Trigonal BaPbPCl from first principles

BaPbPCl was derived from BaSrPCl (R3m) by replacing Sr by Pb.

VASP relaxed the cell in r2SCAN, with PBE PAW potentials (P, Cl, Ba_sv_GW, Pb_d), a 520 eV cutoff, Gaussian smearing of 0.02 eV. That geometry also served for the hybrid HSE06 (VASP) and RPA@r2SCAN (VASP). A copy was also relaxed with PBEsol (VASP).

Computing times, on virtual CPUs of a shared Intel Xeon server
Method | k-points | One run
r2SCAN (VASP) | 8×8×8 | not given
PBEsol (VASP) | 8×8×8 | not given
GLLB-SC (GPAW) | 8×8×8 | 3 min on 2 CPUs
TM (VASP) | 8×8×8 | not given
r2SCANh (VASP) | 5×5×5 | not given
HSE06 (VASP) | 5×5×5 | not given
RPA@r2SCAN (VASP) | n/a | not given
One run is the wall time to compute the 4-atom cell from scratch, at fixed geometry with those k-points, plus any analysis of its bands, orbitals and charges, which differs between methods. The RPA's time for a cell covers about twenty starts of its program, on the primitive cell and several k-meshes, which count as one run.

Spin-orbit coupling is left out of the properties listed below, though the crystal holds Pb. The formation energy's elemental references include orthorhombic P. The RPA's numerical error is about 5 meV per atom in a crystal with a clear gap and 15 in one without, or at times three times that, so it doesn't resolve smaller differences.

The crystal is trigonal (R3m). Its primitive cell in extended XYZ format, in Å:
4
Lattice="2.1893 3.7921 0 -2.1893 3.7921 0 0 -2.528 7.8959" pbc="T T T"
P 0 0 6.088
Cl 0 5.056 1.912
Pb 0 2.528 4.709
Ba 0 0 0.132

Ba has 3 Cl at 3.09 and 3 P at 3.19 Å.

Band gap (eV): r2SCAN gives 1.60, HSE06 gives 1.90, PBEsol gives 1.35
Formation energy (eV/atom): r2SCAN gives −1.412, PBEsol gives −1.217, RPA@r2SCAN gives −1.363
Volume per atom (Å³): r2SCAN gives 32.78, PBEsol gives 31.21
Mean static permittivity: PBEsol gives 12.3
Bulk modulus (GPa): r2SCAN gives 23, PBEsol gives 24
Harmonic-mean electron mass (m_e): r2SCAN gives 0.312, PBEsol gives 0.296

In r2SCAN the gap is nearly direct; the conduction edge is mainly Pb p. GLLB-SC in the program GPAW disagrees on the band gap, giving 2.50 eV.

At 0 K, PBEsol finds no imaginary vibration at the zone centre.